Relaxed structures: K3InBr4

Films of K3InBr4 with (100) faces were cut to different thicknesses. Each has the bulk's composition, and bare surfaces. The in-plane lattice was held at the bulk's, and all atoms relaxed.

The (100) surface of K3InBr4 (I4/mmm), 6.5 Å film, relaxed in HSE06:
16
Lattice="13.3678 0 0 0 6.6674 0 0 0 16.2628" pbc="T T F"
Br 0 0 6.433
In 0 3.334 6.392
Br 3.395 3.334 6.441
Br 9.973 3.334 6.441
K 3.306 0 6.558
K 10.062 0 6.558
K 6.684 3.334 6.61
Br 6.684 0 6.779
Br 0 3.334 9.484
K 0 0 9.653
K 3.378 3.334 9.705
K 9.99 3.334 9.705
Br 3.289 0 9.821
Br 10.079 0 9.821
Br 6.684 3.334 9.83
In 6.684 0 9.87

The (100) surface of K3InBr4 (I4/mmm), 6.5 Å film, relaxed in PBEsol:
16
Lattice="13.0917 0 0 0 6.5256 0 0 0 16.2628" pbc="T T F"
Br 0 0 6.473
In 0 3.263 6.461
Br 3.294 3.263 6.482
Br 9.797 3.263 6.482
K 3.233 0 6.568
K 9.859 0 6.568
K 6.546 3.263 6.62
Br 6.546 0 6.766
Br 0 3.263 9.497
K 0 0 9.643
K 3.313 3.263 9.695
K 9.779 3.263 9.695
Br 3.252 0 9.781
In 6.546 0 9.802
Br 9.84 0 9.781
Br 6.546 3.263 9.789

The (100) surface of K3InBr4 (I4/mmm), 6.5 Å film, relaxed in r2SCAN:
16
Lattice="13.249 0 0 0 6.6076 0 0 0 16.2628" pbc="T T F"
In 0 3.304 6.359
Br 0 0 6.461
Br 3.362 3.304 6.466
Br 9.887 3.304 6.466
K 3.276 0 6.556
K 9.973 0 6.556
K 6.624 3.304 6.609
Br 6.624 0 6.853
Br 0 3.304 9.41
K 0 0 9.653
K 3.349 3.304 9.707
K 9.9 3.304 9.707
Br 3.263 0 9.796
Br 9.986 0 9.796
Br 6.624 3.304 9.802
In 6.624 0 9.904

The (100) surface of K3InBr4 (I4/mmm), 6.5 Å film, relaxed in r2SCAN+D3(BJ)-ATM:
16
Lattice="13.1575 0 0 0 6.559 0 0 0 16.2628" pbc="T T F"
In 0 3.279 6.339
Br 0 0 6.464
Br 3.337 3.279 6.473
Br 9.821 3.279 6.473
K 3.257 0 6.557
K 9.9 0 6.557
K 6.579 3.279 6.613
Br 6.579 0 6.872
Br 0 3.279 9.391
K 0 0 9.65
K 3.321 3.279 9.706
K 9.836 3.279 9.706
Br 3.242 0 9.79
Br 9.916 0 9.79
Br 6.579 3.279 9.799
In 6.579 0 9.924

The (100) surface of K3InBr4 (I4/mmm), 9.8 Å film, relaxed in HSE06:
24
Lattice="13.3678 0 0 0 6.6674 0 0 0 19.5257" pbc="T T F"
Br 6.684 0 6.396
Br 0 0 6.498
K 3.336 0 6.479
K 10.032 0 6.479
In 0 3.334 6.518
Br 3.347 3.334 6.466
K 6.684 3.334 6.487
Br 10.021 3.334 6.466
K 0 0 9.763
Br 3.323 0 9.763
In 6.684 0 9.763
Br 10.045 0 9.763
Br 0 3.334 9.763
K 3.367 3.334 9.763
Br 6.684 3.334 9.763
K 10.001 3.334 9.763
Br 0 0 13.028
K 3.336 0 13.047
K 10.032 0 13.047
In 0 3.334 13.007
K 6.684 3.334 13.039
Br 6.684 0 13.13
Br 3.347 3.334 13.06
Br 10.021 3.334 13.06

The (100) surface of K3InBr4 (I4/mmm), 9.8 Å film, relaxed in PBEsol:
24
Lattice="13.0917 0 0 0 6.5256 0 0 0 19.5257" pbc="T T F"
K 3.261 0 6.528
Br 6.546 0 6.481
K 9.831 0 6.528
Br 3.256 3.263 6.524
K 6.546 3.263 6.547
Br 9.835 3.263 6.524
Br 0 0 6.556
In 0 3.263 6.616
K 0 0 9.763
Br 3.271 0 9.763
In 6.546 0 9.763
Br 9.821 0 9.763
Br 0 3.263 9.763
K 3.301 3.263 9.763
Br 6.546 3.263 9.763
K 9.791 3.263 9.763
In 0 3.263 12.909
Br 0 0 12.969
K 3.261 0 12.998
Br 6.546 0 13.045
K 9.831 0 12.998
Br 3.256 3.263 13.002
K 6.546 3.263 12.978
Br 9.835 3.263 13.002

The (100) surface of K3InBr4 (I4/mmm), 9.8 Å film, relaxed in r2SCAN:
24
Lattice="13.249 0 0 0 6.6076 0 0 0 19.5257" pbc="T T F"
Br 6.624 0 6.424
Br 0 0 6.535
K 3.305 0 6.494
K 9.944 0 6.494
In 0 3.304 6.549
Br 3.317 3.304 6.505
K 6.624 3.304 6.506
Br 9.932 3.304 6.505
K 0 0 9.763
Br 3.289 0 9.763
In 6.624 0 9.763
Br 9.96 0 9.763
Br 0 3.304 9.763
K 3.338 3.304 9.763
Br 6.624 3.304 9.763
K 9.911 3.304 9.763
Br 0 0 12.99
K 3.305 0 13.032
K 9.944 0 13.032
In 0 3.304 12.977
Br 3.317 3.304 13.021
K 6.624 3.304 13.019
Br 9.932 3.304 13.021
Br 6.624 0 13.102

The (100) surface of K3InBr4 (I4/mmm), 9.8 Å film, relaxed in r2SCAN+D3(BJ)-ATM:
24
Lattice="13.1575 0 0 0 6.559 0 0 0 19.5257" pbc="T T F"
Br 6.579 0 6.436
Br 0 0 6.55
K 3.283 0 6.504
K 9.874 0 6.504
Br 3.297 3.279 6.519
K 6.579 3.279 6.518
Br 9.861 3.279 6.519
In 0 3.279 6.555
K 0 0 9.763
Br 3.264 0 9.763
In 6.579 0 9.763
Br 9.893 0 9.763
Br 0 3.279 9.763
K 3.313 3.279 9.763
Br 6.579 3.279 9.763
K 9.844 3.279 9.763
Br 0 0 12.976
K 3.283 0 13.021
K 9.874 0 13.021
In 0 3.279 12.971
Br 3.297 3.279 13.006
K 6.579 3.279 13.007
Br 9.861 3.279 13.006
Br 6.579 0 13.09

The (100) surface of K3InBr4 (I4/mmm), 13.1 Å film, relaxed in HSE06:
32
Lattice="13.3678 0 0 0 6.6674 0 0 0 22.7885" pbc="T T F"
In 0 3.334 6.315
Br 0 0 6.417
Br 3.395 3.334 6.407
Br 9.972 3.334 6.407
K 3.301 0 6.464
K 10.067 0 6.464
K 6.684 3.334 6.506
Br 6.684 0 6.569
Br 0 3.334 9.381
K 0 0 9.684
In 6.684 0 9.723
K 3.333 3.334 9.7
K 10.035 3.334 9.7
Br 3.332 0 9.753
Br 10.036 0 9.753
Br 6.684 3.334 9.771
Br 0 0 13.017
Br 3.352 3.334 13.035
Br 10.016 3.334 13.035
K 3.351 0 13.088
K 10.017 0 13.088
In 0 3.334 13.066
K 6.684 3.334 13.105
Br 6.684 0 13.408
Br 0 3.334 16.22
K 0 0 16.283
K 3.383 3.334 16.324
K 9.985 3.334 16.324
Br 3.289 0 16.382
Br 10.079 0 16.382
Br 6.684 3.334 16.372
In 6.684 0 16.473

The (100) surface of K3InBr4 (I4/mmm), 13.1 Å film, relaxed in PBEsol:
32
Lattice="13.0917 0 0 0 6.5256 0 0 0 22.7885" pbc="T T F"
Br 0 0 6.516
K 3.235 0 6.544
K 9.857 0 6.544
In 0 3.263 6.461
Br 3.295 3.263 6.5
Br 9.797 3.263 6.5
K 6.546 3.263 6.596
Br 6.546 0 6.675
Br 0 3.263 9.484
K 0 0 9.728
K 3.27 3.263 9.738
K 9.822 3.263 9.738
Br 3.283 0 9.779
In 6.546 0 9.79
Br 9.809 0 9.779
Br 6.546 3.263 9.801
Br 0 0 12.987
In 0 3.263 12.998
Br 3.263 3.263 13.01
Br 9.829 3.263 13.01
K 3.276 0 13.051
K 9.816 0 13.051
K 6.546 3.263 13.061
Br 6.546 0 13.305
Br 0 3.263 16.113
K 0 0 16.192
K 3.311 3.263 16.245
K 9.78 3.263 16.245
Br 3.251 0 16.288
In 6.546 0 16.327
Br 9.84 0 16.288
Br 6.546 3.263 16.272

The (100) surface of K3InBr4 (I4/mmm), 13.1 Å film, relaxed in r2SCAN:
32
Lattice="13.249 0 0 0 6.6076 0 0 0 22.7885" pbc="T T F"
In 0 3.304 6.305
Br 0 0 6.475
K 3.266 0 6.499
K 9.983 0 6.499
Br 3.366 3.304 6.456
K 6.624 3.304 6.54
Br 9.883 3.304 6.456
Br 6.624 0 6.673
Br 0 3.304 9.319
K 0 0 9.711
K 3.298 3.304 9.718
K 9.951 3.304 9.718
Br 3.298 0 9.766
In 6.624 0 9.772
Br 9.951 0 9.766
Br 6.624 3.304 9.778
Br 0 0 13.011
In 0 3.304 13.016
Br 3.326 3.304 13.022
Br 9.923 3.304 13.022
K 3.326 0 13.07
K 9.923 0 13.07
K 6.624 3.304 13.078
Br 6.624 0 13.47
Br 0 3.304 16.116
K 0 0 16.249
Br 3.258 0 16.332
Br 9.991 0 16.332
K 3.358 3.304 16.29
Br 6.624 3.304 16.313
K 9.891 3.304 16.29
In 6.624 0 16.483

The (100) surface of K3InBr4 (I4/mmm), 13.1 Å film, relaxed in r2SCAN+D3(BJ)-ATM:
32
Lattice="13.1575 0 0 0 6.559 0 0 0 22.7885" pbc="T T F"
In 0 3.279 6.302
Br 0 0 6.491
K 3.249 0 6.521
K 9.908 0 6.521
Br 3.34 3.279 6.482
Br 9.817 3.279 6.482
K 6.579 3.279 6.572
Br 6.579 0 6.72
Br 0 3.279 9.318
K 0 0 9.714
K 3.273 3.279 9.73
K 9.884 3.279 9.73
Br 3.274 0 9.776
In 6.579 0 9.822
Br 9.884 0 9.776
Br 6.579 3.279 9.798
Br 0 0 12.991
In 0 3.279 12.966
Br 3.305 3.279 13.012
Br 9.853 3.279 13.012
K 3.306 0 13.058
K 9.852 0 13.058
K 6.579 3.279 13.075
Br 6.579 0 13.471
Br 0 3.279 16.069
K 0 0 16.216
Br 3.238 0 16.306
Br 9.919 0 16.306
K 3.329 3.279 16.267
Br 6.579 3.279 16.297
K 9.828 3.279 16.267
In 6.579 0 16.487

The (100) surface of K3InBr4 (I4/mmm), 16.3 Å film, relaxed in HSE06:
40
Lattice="13.3678 0 0 0 6.6674 0 0 0 26.0513" pbc="T T F"
Br 6.684 0 6.344
Br 0 0 6.434
K 3.325 0 6.418
K 10.043 0 6.418
In 0 3.334 6.408
Br 3.365 3.334 6.402
K 6.684 3.334 6.426
Br 10.003 3.334 6.402
Br 0 3.334 9.573
K 0 0 9.693
Br 3.319 0 9.718
In 6.684 0 9.654
Br 10.049 0 9.718
K 3.355 3.334 9.685
Br 6.684 3.334 9.712
K 10.013 3.334 9.685
Br 0 0 13.026
K 3.361 0 13.026
Br 6.684 0 13.026
K 10.007 0 13.026
In 0 3.334 13.026
Br 3.329 3.334 13.026
K 6.684 3.334 13.026
Br 10.039 3.334 13.026
Br 3.319 0 16.334
Br 10.049 0 16.334
Br 6.684 3.334 16.34
K 0 0 16.358
In 6.684 0 16.398
K 3.355 3.334 16.366
K 10.013 3.334 16.366
Br 0 3.334 16.478
Br 0 0 19.618
K 3.325 0 19.633
K 10.043 0 19.633
In 0 3.334 19.643
Br 3.365 3.334 19.649
K 6.684 3.334 19.625
Br 10.003 3.334 19.649
Br 6.684 0 19.708

The (100) surface of K3InBr4 (I4/mmm), 16.3 Å film, relaxed in PBEsol:
40
Lattice="13.0917 0 0 0 6.5256 0 0 0 26.0513" pbc="T T F"
K 3.251 0 6.533
Br 6.546 0 6.498
K 9.84 0 6.533
Br 3.271 3.263 6.524
Br 9.821 3.263 6.524
Br 0 0 6.568
In 0 3.263 6.589
K 6.546 3.263 6.555
In 6.546 0 9.733
Br 0 3.263 9.686
K 0 0 9.77
Br 3.271 0 9.774
Br 9.821 0 9.774
K 3.288 3.263 9.753
Br 6.546 3.263 9.775
K 9.803 3.263 9.753
Br 0 0 13.026
K 3.289 0 13.026
Br 6.546 0 13.026
K 9.803 0 13.026
In 0 3.263 13.026
Br 3.244 3.263 13.026
K 6.546 3.263 13.026
Br 9.847 3.263 13.026
K 0 0 16.281
Br 3.271 0 16.277
In 6.546 0 16.318
Br 9.821 0 16.277
K 3.288 3.263 16.299
Br 6.546 3.263 16.276
K 9.803 3.263 16.299
Br 0 3.263 16.365
Br 0 0 19.483
K 3.251 0 19.518
K 9.84 0 19.518
In 0 3.263 19.463
Br 3.271 3.263 19.527
K 6.546 3.263 19.497
Br 9.821 3.263 19.527
Br 6.546 0 19.553

The (100) surface of K3InBr4 (I4/mmm), 16.3 Å film, relaxed in r2SCAN:
40
Lattice="13.249 0 0 0 6.6076 0 0 0 26.0513" pbc="T T F"
Br 6.624 0 6.398
Br 0 0 6.512
K 3.293 0 6.466
K 9.956 0 6.466
In 0 3.304 6.456
Br 3.335 3.304 6.475
K 6.624 3.304 6.475
Br 9.914 3.304 6.475
Br 0 3.304 9.583
K 0 0 9.733
Br 3.287 0 9.746
In 6.624 0 9.682
Br 9.962 0 9.746
K 3.325 3.304 9.723
Br 6.624 3.304 9.741
K 9.924 3.304 9.723
Br 0 0 13.026
K 3.333 0 13.026
Br 6.624 0 13.026
K 9.916 0 13.026
In 0 3.304 13.026
Br 3.299 3.304 13.026
K 6.624 3.304 13.026
Br 9.95 3.304 13.026
K 0 0 16.318
Br 3.287 0 16.305
Br 9.962 0 16.305
K 3.325 3.304 16.329
Br 6.624 3.304 16.31
K 9.924 3.304 16.329
In 6.624 0 16.369
Br 0 3.304 16.468
Br 0 0 19.54
K 3.293 0 19.585
K 9.956 0 19.585
In 0 3.304 19.596
Br 3.335 3.304 19.576
K 6.624 3.304 19.576
Br 9.914 3.304 19.576
Br 6.624 0 19.653

The (100) surface of K3InBr4 (I4/mmm), 16.3 Å film, relaxed in r2SCAN+D3(BJ)-ATM:
40
Lattice="13.1575 0 0 0 6.559 0 0 0 26.0513" pbc="T T F"
Br 6.579 0 6.424
Br 0 0 6.549
K 3.272 0 6.5
K 9.885 0 6.5
In 0 3.279 6.481
Br 3.312 3.279 6.518
K 6.579 3.279 6.508
Br 9.846 3.279 6.518
Br 0 3.279 9.608
In 6.579 0 9.705
K 3.301 3.279 9.748
K 9.857 3.279 9.748
K 0 0 9.757
Br 3.262 0 9.767
Br 9.895 0 9.767
Br 6.579 3.279 9.762
Br 0 0 13.026
K 3.309 0 13.026
Br 6.579 0 13.026
K 9.849 0 13.026
In 0 3.279 13.026
Br 3.282 3.279 13.026
K 6.579 3.279 13.026
Br 9.875 3.279 13.026
K 0 0 16.294
Br 3.262 0 16.284
In 6.579 0 16.347
Br 9.895 0 16.284
K 3.301 3.279 16.303
Br 6.579 3.279 16.289
K 9.857 3.279 16.303
Br 0 3.279 16.444
Br 0 0 19.503
Br 3.312 3.279 19.534
K 6.579 3.279 19.543
Br 9.846 3.279 19.534
K 3.272 0 19.552
Br 6.579 0 19.627
K 9.885 0 19.552
In 0 3.279 19.57
